Relaxed structures: LuCoPO

Biaxial strain was applied to LuCoPO in the (001) plane. Positive strain is tensile. The atoms and the rest of the lattice relaxed, so that the only stress is the imposed one.

LuCoPO (P4/nmm), spin-polarized, relaxed in r2SCAN:
{"group": "P4/nmm", "origin": 2, "cell": {"a": 3.772, "c": 7.744}, "sites": [["Co", "2a", 0.25, 0.75, 0], ["Lu", "2c", 0.25, 0.25, 0.6416], ["O", "2b", 0.25, 0.75, 0.5], ["P", "2c", 0.25, 0.25, 0.1437]]}

LuCoPO (P4/nmm), spin-polarized, relaxed in PBEsol:
{"group": "P4/nmm", "origin": 2, "cell": {"a": 3.743, "c": 7.657}, "sites": [["Co", "2a", 0.25, 0.75, 0], ["Lu", "2c", 0.25, 0.25, 0.6438], ["O", "2b", 0.25, 0.75, 0.5], ["P", "2c", 0.25, 0.25, 0.148]]}

LuCoPO (P4/nmm), spin-polarized, relaxed in r2SCAN+rVV10:
{"group": "P4/nmm", "origin": 2, "cell": {"a": 3.761, "c": 7.688}, "sites": [["Co", "2a", 0.25, 0.75, 0], ["Lu", "2c", 0.25, 0.25, 0.6426], ["O", "2b", 0.25, 0.75, 0.5], ["P", "2c", 0.25, 0.25, 0.1451]]}

LuCoPO (P4/nmm), spin-polarized, relaxed in HSE06:
{"group": "P4/nmm", "origin": 2, "cell": {"a": 3.824, "c": 7.575}, "sites": [["Co", "2a", 0.25, 0.75, 0], ["Lu", "2c", 0.25, 0.25, 0.642], ["O", "2b", 0.25, 0.75, 0.5], ["P", "2c", 0.25, 0.25, 0.1361]]}

LuCoPO (P4/nmm), -1.5% biaxial strain in the (001) plane, spin-polarized, relaxed in r2SCAN:
{"group": "P4/nmm", "origin": 2, "cell": {"a": 3.715, "c": 7.855}, "sites": [["Co", "2a", 0.25, 0.75, 0], ["Lu", "2c", 0.25, 0.25, 0.6426], ["O", "2b", 0.25, 0.75, 0.5], ["P", "2c", 0.25, 0.25, 0.1455]]}

LuCoPO (P4/nmm), -1.5% biaxial strain in the (001) plane, spin-polarized, relaxed in PBEsol:
{"group": "P4/nmm", "origin": 2, "cell": {"a": 3.687, "c": 7.773}, "sites": [["Co", "2a", 0.25, 0.75, 0], ["Lu", "2c", 0.25, 0.25, 0.6447], ["O", "2b", 0.25, 0.75, 0.5], ["P", "2c", 0.25, 0.25, 0.1497]]}

LuCoPO (P4/nmm), -1.5% biaxial strain in the (001) plane, spin-polarized, relaxed in r2SCAN+rVV10:
{"group": "P4/nmm", "origin": 2, "cell": {"a": 3.704, "c": 7.802}, "sites": [["Co", "2a", 0.25, 0.75, 0], ["Lu", "2c", 0.25, 0.25, 0.6435], ["O", "2b", 0.25, 0.75, 0.5], ["P", "2c", 0.25, 0.25, 0.1468]]}

LuCoPO (P4/nmm), -1.5% biaxial strain in the (001) plane, spin-polarized, relaxed in HSE06:
{"group": "P4/nmm", "origin": 2, "cell": {"a": 3.768, "c": 7.689}, "sites": [["Co", "2a", 0.25, 0.75, 0], ["Lu", "2c", 0.25, 0.25, 0.6429], ["O", "2b", 0.25, 0.75, 0.5], ["P", "2c", 0.25, 0.25, 0.1385]]}

LuCoPO (P4/nmm), -0.75% biaxial strain in the (001) plane, spin-polarized, relaxed in r2SCAN:
{"group": "P4/nmm", "origin": 2, "cell": {"a": 3.744, "c": 7.799}, "sites": [["Co", "2a", 0.25, 0.75, 0], ["Lu", "2c", 0.25, 0.25, 0.6421], ["O", "2b", 0.25, 0.75, 0.5], ["P", "2c", 0.25, 0.25, 0.1446]]}

LuCoPO (P4/nmm), -0.75% biaxial strain in the (001) plane, spin-polarized, relaxed in PBEsol:
{"group": "P4/nmm", "origin": 2, "cell": {"a": 3.715, "c": 7.714}, "sites": [["Co", "2a", 0.25, 0.75, 0], ["Lu", "2c", 0.25, 0.25, 0.6443], ["O", "2b", 0.25, 0.75, 0.5], ["P", "2c", 0.25, 0.25, 0.1489]]}

LuCoPO (P4/nmm), -0.75% biaxial strain in the (001) plane, spin-polarized, relaxed in r2SCAN+rVV10:
{"group": "P4/nmm", "origin": 2, "cell": {"a": 3.733, "c": 7.745}, "sites": [["Co", "2a", 0.25, 0.75, 0], ["Lu", "2c", 0.25, 0.25, 0.6431], ["O", "2b", 0.25, 0.75, 0.5], ["P", "2c", 0.25, 0.25, 0.146]]}

LuCoPO (P4/nmm), -0.75% biaxial strain in the (001) plane, spin-polarized, relaxed in HSE06:
{"group": "P4/nmm", "origin": 2, "cell": {"a": 3.796, "c": 7.628}, "sites": [["Co", "2a", 0.25, 0.75, 0], ["Lu", "2c", 0.25, 0.25, 0.6425], ["O", "2b", 0.25, 0.75, 0.5], ["P", "2c", 0.25, 0.25, 0.1373]]}

LuCoPO (P4/nmm), +0.75% biaxial strain in the (001) plane, spin-polarized, relaxed in r2SCAN:
{"group": "P4/nmm", "origin": 2, "cell": {"a": 3.8, "c": 7.688}, "sites": [["Co", "2a", 0.25, 0.75, 0], ["Lu", "2c", 0.25, 0.25, 0.6411], ["O", "2b", 0.25, 0.75, 0.5], ["P", "2c", 0.25, 0.25, 0.1428]]}

LuCoPO (P4/nmm), +0.75% biaxial strain in the (001) plane, spin-polarized, relaxed in PBEsol:
{"group": "P4/nmm", "origin": 2, "cell": {"a": 3.771, "c": 7.601}, "sites": [["Co", "2a", 0.25, 0.75, 0], ["Lu", "2c", 0.25, 0.25, 0.6432], ["O", "2b", 0.25, 0.75, 0.5], ["P", "2c", 0.25, 0.25, 0.1471]]}

LuCoPO (P4/nmm), +0.75% biaxial strain in the (001) plane, spin-polarized, relaxed in r2SCAN+rVV10:
{"group": "P4/nmm", "origin": 2, "cell": {"a": 3.789, "c": 7.632}, "sites": [["Co", "2a", 0.25, 0.75, 0], ["Lu", "2c", 0.25, 0.25, 0.642], ["O", "2b", 0.25, 0.75, 0.5], ["P", "2c", 0.25, 0.25, 0.1443]]}

LuCoPO (P4/nmm), +0.75% biaxial strain in the (001) plane, spin-polarized, relaxed in HSE06:
{"group": "P4/nmm", "origin": 2, "cell": {"a": 3.854, "c": 7.515}, "sites": [["Co", "2a", 0.25, 0.75, 0], ["Lu", "2c", 0.25, 0.25, 0.6414], ["O", "2b", 0.25, 0.75, 0.5], ["P", "2c", 0.25, 0.25, 0.1351]]}

LuCoPO (P4/nmm), +1.5% biaxial strain in the (001) plane, spin-polarized, relaxed in r2SCAN:
{"group": "P4/nmm", "origin": 2, "cell": {"a": 3.828, "c": 7.633}, "sites": [["Co", "2a", 0.25, 0.75, 0], ["Lu", "2c", 0.25, 0.25, 0.6405], ["O", "2b", 0.25, 0.75, 0.5], ["P", "2c", 0.25, 0.25, 0.142]]}

LuCoPO (P4/nmm), +1.5% biaxial strain in the (001) plane, spin-polarized, relaxed in PBEsol:
{"group": "P4/nmm", "origin": 2, "cell": {"a": 3.799, "c": 7.545}, "sites": [["Co", "2a", 0.25, 0.75, 0], ["Lu", "2c", 0.25, 0.25, 0.6426], ["O", "2b", 0.25, 0.75, 0.5], ["P", "2c", 0.25, 0.25, 0.1462]]}

LuCoPO (P4/nmm), +1.5% biaxial strain in the (001) plane, spin-polarized, relaxed in r2SCAN+rVV10:
{"group": "P4/nmm", "origin": 2, "cell": {"a": 3.817, "c": 7.576}, "sites": [["Co", "2a", 0.25, 0.75, 0], ["Lu", "2c", 0.25, 0.25, 0.6414], ["O", "2b", 0.25, 0.75, 0.5], ["P", "2c", 0.25, 0.25, 0.1434]]}

LuCoPO (P4/nmm), +1.5% biaxial strain in the (001) plane, spin-polarized, relaxed in HSE06:
{"group": "P4/nmm", "origin": 2, "cell": {"a": 3.882, "c": 7.462}, "sites": [["Co", "2a", 0.25, 0.75, 0], ["Lu", "2c", 0.25, 0.25, 0.6407], ["O", "2b", 0.25, 0.75, 0.5], ["P", "2c", 0.25, 0.25, 0.1341]]}

LuCoPO (P4/nmm), +1.5% biaxial strain in the (001) plane, other dimensions held, spin-polarized, relaxed in r2SCAN:
{"group": "P4/nmm", "origin": 2, "cell": {"a": 3.828, "c": 7.743}, "sites": [["Co", "2a", 0.25, 0.75, 0], ["Lu", "2c", 0.25, 0.25, 0.6394], ["O", "2b", 0.25, 0.75, 0.5], ["P", "2c", 0.25, 0.25, 0.141]]}

LuCoPO (P4/nmm), +1.5% biaxial strain in the (001) plane, other dimensions held, spin-polarized, relaxed in PBEsol:
{"group": "P4/nmm", "origin": 2, "cell": {"a": 3.799, "c": 7.657}, "sites": [["Co", "2a", 0.25, 0.75, 0], ["Lu", "2c", 0.25, 0.25, 0.6415], ["O", "2b", 0.25, 0.75, 0.5], ["P", "2c", 0.25, 0.25, 0.1451]]}

LuCoPO (P4/nmm), +1.5% biaxial strain in the (001) plane, other dimensions held, spin-polarized, relaxed in r2SCAN+rVV10:
{"group": "P4/nmm", "origin": 2, "cell": {"a": 3.817, "c": 7.688}, "sites": [["Co", "2a", 0.25, 0.75, 0], ["Lu", "2c", 0.25, 0.25, 0.6404], ["O", "2b", 0.25, 0.75, 0.5], ["P", "2c", 0.25, 0.25, 0.1424]]}

LuCoPO (P4/nmm), +1.5% biaxial strain in the (001) plane, other dimensions held, spin-polarized, relaxed in HSE06:
{"group": "P4/nmm", "origin": 2, "cell": {"a": 3.882, "c": 7.568}, "sites": [["Co", "2a", 0.25, 0.75, 0], ["Lu", "2c", 0.25, 0.25, 0.6398], ["O", "2b", 0.25, 0.75, 0.5], ["P", "2c", 0.25, 0.25, 0.1331]]}
